Relaxed structures: BiNbO4

Films of BiNbO4 with (110) faces were cut to different thicknesses. Each has the bulk's composition, and bare surfaces. The in-plane lattice was held at the bulk's, and all atoms relaxed.

The (110) surface of BiNbO4 (Cmc21), 3.8 Å film, relaxed in r2SCAN:
12
Lattice="5.6444 0 0 0 7.8006 0 0 0 16.0752" pbc="T T F"
O 4.884 6.76 6.169
Bi 2.66 4.968 7.116
O 1.306 3.149 7.491
O 1.412 0.278 7.637
O 3.844 3.204 7.645
Nb 5.352 7.095 7.803
Nb 2.529 1.69 8.272
O 4.235 0.706 8.438
O 1.022 5.581 8.43
O 4.129 5.636 8.584
Bi 5.482 3.817 8.959
O 2.062 2.025 9.906

The (110) surface of BiNbO4 (Cmc21), 3.8 Å film, relaxed in PBEsol:
12
Lattice="5.6067 0 0 0 7.7722 0 0 0 16.0752" pbc="T T F"
O 4.774 6.699 6.21
Bi 2.694 4.979 7.124
O 1.32 3.138 7.423
O 1.392 0.275 7.614
O 3.844 3.183 7.639
Nb 5.305 7.059 7.831
Nb 2.501 1.695 8.244
O 1.04 5.571 8.437
O 4.195 0.706 8.461
O 4.123 5.615 8.652
Bi 5.497 3.774 8.951
O 1.971 2.054 9.865

The (110) surface of BiNbO4 (Cmc21), 3.8 Å film, relaxed in HSE06:
12
Lattice="5.6795 0 0 0 7.8292 0 0 0 16.0752" pbc="T T F"
O 4.987 6.798 6.123
Bi 2.67 4.93 7.118
O 1.33 3.179 7.549
O 1.341 0.359 7.694
O 3.865 3.194 7.699
Nb 5.386 7.125 7.759
Nb 2.546 1.693 8.316
O 4.181 0.629 8.381
O 1.025 5.623 8.376
O 4.17 5.639 8.526
Bi 5.51 3.888 8.958
O 2.148 2.02 9.953

The (110) surface of BiNbO4 (Cmc21), 7.6 Å film, relaxed in r2SCAN:
24
Lattice="5.6444 0 0 0 7.8006 0 0 0 19.8551" pbc="T T F"
O 5.387 6.187 6.314
Bi 2.545 4.964 7.07
O 1.278 3.226 7.432
O 3.811 3.19 7.435
O 1.123 0.516 7.637
O 3.855 0.412 7.652
Nb 5.366 7.033 7.843
Nb 2.543 1.752 8.038
O 1.082 5.591 8.66
O 4.017 5.555 8.661
Bi 5.372 3.796 9.016
O 2.537 2.017 9.8
O 5.359 7.754 10.055
Bi 2.55 5.974 10.839
O 1.195 4.215 11.194
O 3.905 4.179 11.195
Nb 5.365 0.218 11.817
Nb 2.544 2.737 12.012
O 3.945 1.454 12.218
O 1.033 1.557 12.203
O 4.1 6.544 12.423
O 0.988 6.58 12.42
Bi 5.367 4.807 12.785
O 2.565 3.583 13.541

The (110) surface of BiNbO4 (Cmc21), 7.6 Å film, relaxed in PBEsol:
24
Lattice="5.6067 0 0 0 7.7722 0 0 0 19.8551" pbc="T T F"
O 5.417 6.125 6.353
Bi 2.505 4.964 7.079
O 1.258 3.221 7.432
O 3.787 3.18 7.432
O 3.808 0.394 7.628
O 1.091 0.548 7.644
Nb 5.329 7.017 7.864
Nb 2.53 1.763 8.039
O 1.092 5.596 8.707
O 3.98 5.556 8.688
Bi 5.327 3.788 9.051
O 2.532 2.015 9.808
O 5.336 7.72 10.047
Bi 2.524 5.946 10.804
O 3.895 4.138 11.149
O 1.177 4.179 11.167
Nb 5.333 0.199 11.816
Nb 2.526 2.718 11.991
O 3.895 1.414 12.211
O 1.004 1.569 12.227
O 4.062 6.514 12.423
O 0.984 6.555 12.423
Bi 5.308 4.771 12.776
O 2.614 3.61 13.502

The (110) surface of BiNbO4 (Cmc21), 7.6 Å film, relaxed in HSE06 (doubtful):
24
Lattice="5.6795 0 0 0 7.8292 0 0 0 19.8551" pbc="T T F"
O 5.4 6.327 6.282
Bi 2.551 4.983 7.076
O 1.292 3.236 7.449
O 3.814 3.234 7.449
O 1.171 0.501 7.679
O 3.928 0.494 7.676
Nb 5.393 7.092 7.831
Nb 2.554 1.763 8.047
O 1.059 5.61 8.611
O 4.049 5.608 8.609
Bi 5.393 3.848 8.959
O 2.554 2.036 9.788
O 5.394 7.77 10.067
Bi 2.553 5.958 10.896
O 1.209 4.198 11.246
O 3.899 4.196 11.244
Nb 5.394 0.214 11.808
Nb 2.553 2.714 12.024
O 1.088 1.483 12.179
O 4.011 1.476 12.176
O 0.975 6.572 12.406
O 4.132 6.57 12.406
Bi 5.391 4.823 12.779
O 2.561 3.479 13.573

The (110) surface of BiNbO4 (Cmc21), 11.3 Å film, relaxed in r2SCAN:
36
Lattice="5.6444 0 0 0 7.8006 0 0 0 23.635" pbc="T T F"
O 4.985 6.377 6.418
Bi 2.67 5.051 7.005
O 1.325 3.175 7.179
O 1.395 0.291 7.509
O 3.839 3.316 7.471
Nb 2.471 1.825 7.943
O 4.141 0.767 8.022
Nb 5.397 7.139 7.952
O 1.119 5.527 8.537
O 4.019 5.654 8.732
Bi 5.417 3.808 9.005
O 2.079 2.191 9.642
O 5.627 7.486 10.163
Bi 2.61 5.959 10.678
O 3.798 4.071 10.942
O 1.225 4.333 11.248
O 3.707 1.232 11.604
Nb 2.553 2.723 11.754
Nb 5.375 0.231 11.881
O 0.885 1.722 12.031
O 4.047 6.422 12.387
O 0.976 6.684 12.693
Bi 5.433 4.796 12.957
O 2.805 3.269 13.472
O 4.901 0.764 13.993
Bi 2.594 6.947 14.63
O 1.197 5.101 14.903
O 3.942 5.228 15.098
O 1.319 2.187 15.613
Nb 5.293 1.129 15.692
Nb 2.575 3.616 15.683
O 4.217 2.663 16.126
O 1.017 7.439 16.164
O 4.147 7.58 16.456
Bi 5.492 5.704 16.63
O 2.162 4.378 17.217

The (110) surface of BiNbO4 (Cmc21), 11.3 Å film, relaxed in PBEsol:
36
Lattice="5.6067 0 0 0 7.7722 0 0 0 23.635" pbc="T T F"
O 4.864 6.358 6.501
Bi 2.746 5.131 7.037
O 1.298 3.185 7.205
O 1.414 0.301 7.49
O 3.821 3.336 7.49
Nb 2.452 1.87 7.952
Nb 5.384 7.168 8.011
O 4.147 0.83 8.064
O 1.138 5.563 8.578
O 4.001 5.682 8.804
Bi 5.438 3.812 9.035
O 2.016 2.197 9.658
O 5.597 7.483 10.157
Bi 2.552 5.967 10.681
O 3.769 4.042 10.965
O 1.197 4.307 11.225
O 3.628 1.188 11.588
Nb 2.523 2.709 11.739
Nb 5.327 0.234 11.896
O 0.824 1.756 12.047
O 4 6.409 12.41
O 0.966 6.674 12.67
Bi 5.355 4.749 12.954
O 2.793 3.233 13.478
O 4.819 0.747 13.977
Bi 2.635 6.904 14.6
O 1.197 5.034 14.831
O 3.942 5.153 15.057
O 1.344 2.114 15.571
Nb 2.581 3.547 15.624
Nb 5.255 1.073 15.683
O 4.218 2.642 16.145
O 1.018 7.38 16.145
O 4.101 7.531 16.43
Bi 5.55 5.585 16.598
O 2.06 4.358 17.134

The (110) surface of BiNbO4 (Cmc21), 11.3 Å film, relaxed in HSE06:
36
Lattice="5.6795 0 0 0 7.8292 0 0 0 23.635" pbc="T T F"
O 5.072 6.439 6.366
Bi 2.646 5.029 7.008
O 1.335 3.224 7.22
O 1.303 0.392 7.543
O 3.851 3.307 7.457
Nb 5.403 7.159 7.91
O 4.075 0.701 7.965
Nb 2.492 1.824 7.958
O 1.09 5.578 8.485
O 4.044 5.65 8.681
Bi 5.439 3.859 8.932
O 2.188 2.207 9.648
O 5.608 7.533 10.147
Bi 2.669 5.947 10.73
O 3.842 4.111 10.997
O 1.266 4.328 11.269
O 3.821 1.311 11.648
Nb 2.594 2.73 11.781
Nb 5.434 0.235 11.854
O 0.981 1.654 11.987
O 4.106 6.466 12.366
O 1.002 6.684 12.638
Bi 5.509 4.848 12.905
O 2.769 3.261 13.488
O 5.028 0.758 13.987
Bi 2.599 6.935 14.703
O 1.204 5.144 14.954
O 3.93 5.216 15.15
Nb 5.332 1.141 15.677
O 1.235 2.264 15.67
Nb 2.563 3.635 15.725
O 4.142 2.574 16.092
O 1.012 7.488 16.178
O 4.175 7.57 16.415
Bi 5.486 5.765 16.627
O 2.232 4.356 17.269
